Relaxed structures: OCl2

Hydrostatic pressure was applied to OCl2. The atoms and the lattice relaxed at each pressure.

OCl2 (I41/amd), relaxed in HSE06+D3 (VASP):
{"group": "I4_1/amd", "origin": 2, "cell": {"a": 7.869, "c": 9.855}, "sites": [["Cl", "16h", 0, 0.0723, 0.1936], ["O", "8e", 0, 0.25, 0.0992]]}

OCl2 (I41/amd), relaxed in rev-vdW-DF2 (VASP):
{"group": "I4_1/amd", "origin": 2, "cell": {"a": 7.464, "c": 8.879}, "sites": [["Cl", "16h", 0, 0.0547, 0.2025], ["O", "8e", 0, 0.25, 0.0944]]}

OCl2 (I41/amd), relaxed in r2SCAN+D3(BJ) (VASP):
{"group": "I4_1/amd", "origin": 2, "cell": {"a": 7.552, "c": 8.924}, "sites": [["Cl", "16h", 0, 0.0605, 0.1969], ["O", "8e", 0, 0.25, 0.0911]]}

OCl2 (I41/amd), relaxed in vdW-DF2 (SIESTA):
{"group": "I4_1/amd", "origin": 2, "cell": {"a": 7.628, "c": 9.028}, "sites": [["Cl", "16h", 0, 0.0487, 0.2093], ["O", "8e", 0, 0.25, 0.0967]]}

OCl2 (I41/amd), at 0.5 GPa, relaxed in HSE06+D3 (VASP):
{"group": "I4_1/amd", "origin": 2, "cell": {"a": 7.688, "c": 9.503}, "sites": [["Cl", "16h", 0, 0.068, 0.1957], ["O", "8e", 0, 0.25, 0.0979]]}

OCl2 (I41/amd), at 0.5 GPa, relaxed in rev-vdW-DF2 (VASP):
{"group": "I4_1/amd", "origin": 2, "cell": {"a": 7.4, "c": 8.744}, "sites": [["Cl", "16h", 0, 0.0525, 0.2042], ["O", "8e", 0, 0.25, 0.0946]]}

OCl2 (I41/amd), at 0.5 GPa, relaxed in vdW-DF2 (SIESTA):
{"group": "I4_1/amd", "origin": 2, "cell": {"a": 7.583, "c": 8.928}, "sites": [["Cl", "16h", 0, 0.0472, 0.2106], ["O", "8e", 0, 0.25, 0.097]]}

OCl2 (I41/amd), at 1 GPa, relaxed in HSE06+D3 (VASP):
{"group": "I4_1/amd", "origin": 2, "cell": {"a": 7.572, "c": 9.291}, "sites": [["Cl", "16h", 0, 0.0652, 0.1974], ["O", "8e", 0, 0.25, 0.0974]]}

OCl2 (I41/amd), at 1 GPa, relaxed in rev-vdW-DF2 (VASP):
{"group": "I4_1/amd", "origin": 2, "cell": {"a": 7.351, "c": 8.634}, "sites": [["Cl", "16h", 0, 0.0508, 0.2054], ["O", "8e", 0, 0.25, 0.0947]]}

OCl2 (I41/amd), at 1 GPa, relaxed in r2SCAN+D3(BJ) (VASP):
{"group": "I4_1/amd", "origin": 2, "cell": {"a": 7.423, "c": 8.669}, "sites": [["Cl", "16h", 0, 0.0568, 0.1997], ["O", "8e", 0, 0.25, 0.0911]]}

OCl2 (I41/amd), at 1 GPa, relaxed in vdW-DF2 (SIESTA):
{"group": "I4_1/amd", "origin": 2, "cell": {"a": 7.548, "c": 8.83}, "sites": [["Cl", "16h", 0, 0.0461, 0.2113], ["O", "8e", 0, 0.25, 0.0969]]}

OCl2 (I41/amd), at 2 GPa, relaxed in HSE06+D3 (VASP):
{"group": "I4_1/amd", "origin": 2, "cell": {"a": 7.422, "c": 8.982}, "sites": [["Cl", "16h", 0, 0.0612, 0.1999], ["O", "8e", 0, 0.25, 0.0967]]}

OCl2 (I41/amd), at 2 GPa, relaxed in rev-vdW-DF2 (VASP):
{"group": "I4_1/amd", "origin": 2, "cell": {"a": 7.273, "c": 8.459}, "sites": [["Cl", "16h", 0, 0.048, 0.2076], ["O", "8e", 0, 0.25, 0.0951]]}

OCl2 (I41/amd), at 2 GPa, relaxed in r2SCAN+D3(BJ) (VASP):
{"group": "I4_1/amd", "origin": 2, "cell": {"a": 7.338, "c": 8.486}, "sites": [["Cl", "16h", 0, 0.0541, 0.2018], ["O", "8e", 0, 0.25, 0.0913]]}

OCl2 (I41/amd), at 2 GPa, relaxed in vdW-DF2 (SIESTA):
{"group": "I4_1/amd", "origin": 2, "cell": {"a": 7.487, "c": 8.673}, "sites": [["Cl", "16h", 0, 0.0438, 0.2132], ["O", "8e", 0, 0.25, 0.0971]]}
